Relaxed structures from a DFT study of InGaZnO4 (R3m) with Lu on 25% of the Zn sites (3.1×10²¹ cm⁻³); crystal with Ga and Zn in separate layers, periodic array of neutral dopants, at the undoped r2SCAN lattice

They can include metastable forms, forms that only their symmetry keeps from distorting, and reference structures, such as a clean host or a free molecule. Many lattices were held, and may come from another functional.

A doped cell (Ga4In4LuZn3O16), relaxed in r2SCAN on the undoped crystal's lattice:
{"group": "R3m", "cell": {"a": 6.621, "c": 25.765}, "sites": [["Ga", "3a", 0, 0, 0.5687], ["Ga", "9b", 0.1688, 0.3377, 0.8999], ["In", "3a", 0, 0, 0.7819], ["In", "9b", 0.1684, 0.3367, 0.1195], ["Lu", "3a", 0, 0, 0.9989], ["O", "3a", 0, 0, 0.0793], ["O", "3a", 0, 0, 0.4936], ["O", "3a", 0, 0, 0.6455], ["O", "3a", 0, 0, 0.9077], ["O", "9b", 0.0029, 0.5015, 0.0767], ["O", "9b", 0.0053, 0.5026, 0.4924], ["O", "9b", 0.1668, 0.3336, 0.2356], ["O", "9b", 0.1741, 0.3481, 0.978], ["Zn", "9b", 0.1676, 0.3352, 0.3344]]}
